W5Cr3N8 (P3m1)

The starting structure is that of WN (P6_3mc), with 3/8 of the W replaced by Cr in one ordered arrangement.

Method
We optimised the atoms and lattice with plane-wave r2SCAN in our DFT code, keeping the symmetry. For comparison we relaxed it with PBEsol (our DFT code).

Computing times, on virtual CPUs of a shared AMD EPYC server
Method | k-points | One run
r2SCAN (our DFT code) | 12×12×1 | 84 s on 2 CPUs
r2SCAN (VASP) | 12×12×1 | not given
PBEsol (our DFT code) | 12×12×1 | 52 s on 2 CPUs
SCAN+rVV10 (VASP) | 12×12×1 | not given
LAK (VASP) | 12×12×1 | not given
HSE06 (our DFT code) | 7×7×1 | 2 min on 4 CPUs
HISS (our DFT code) | 7×7×1 | 3.6 min on 4 CPUs
PBEsol+DMFT (w2dynamics) | 14×14×2 | not given
One run is the wall time to compute the 16-atom cell from scratch, at fixed geometry with those k-points, plus any analysis of its bands, orbitals and charges, which differs between methods. DMFT's k-points and times are for primitive cells, which can have fewer atoms, and one run covers its bands and all the iterations of its loop.

r2SCAN tends to overstate a metal's moments. The density of states is a broadened average over interpolated bands, and can be 20% or more from the value at the Fermi level itself. Bulk W5Cr3N8 was computed with parallel spins. At its relaxed geometry under PBEsol, one antiparallel start ends within 15 meV per magnetic atom, so the true order is left open. That test may not hold for r2SCAN, which finds much larger moments.

Structure
The crystal is trigonal, P3m1 (No. 156), with a = 2.976 Å, c = 23.543 Å. Its sites are N 1b (1/3, 2/3, 0.0135), 1c (2/3, 1/3, 0.1221), 1b (1/3, 2/3, 0.2583), 1c (2/3, 1/3, 0.3664), 1b (1/3, 2/3, 0.5022), 1c (2/3, 1/3, 0.6343), 1b (1/3, 2/3, 0.7683), 1c (2/3, 1/3, 0.8774); Cr 1b (1/3, 2/3, 0.0944), 1b (1/3, 2/3, 0.3389), 1b (1/3, 2/3, 0.8499); W 1c (2/3, 1/3, 0.2070), 1c (2/3, 1/3, 0.4512), 1b (1/3, 2/3, 0.5860), 1c (2/3, 1/3, 0.7178), 1c (2/3, 1/3, 0.9623).

Properties
Property | r2SCAN | PBEsol
Formation energy (eV/atom) | −0.358 | −0.360
Density of states within 0.4 eV of E_F (states/eV per atom) | 0.40 | 0.53

Local-orbital PBEsol in the program CP2K disagrees on the density of states within 0.4 eV of E_F, giving 0.89 states/eV per atom.

Stability
At 0 K, the machine-learned potential SevenNet-0 finds it unstable, with imaginary vibration in a supercell of 64 atoms (down to 70i cm⁻¹).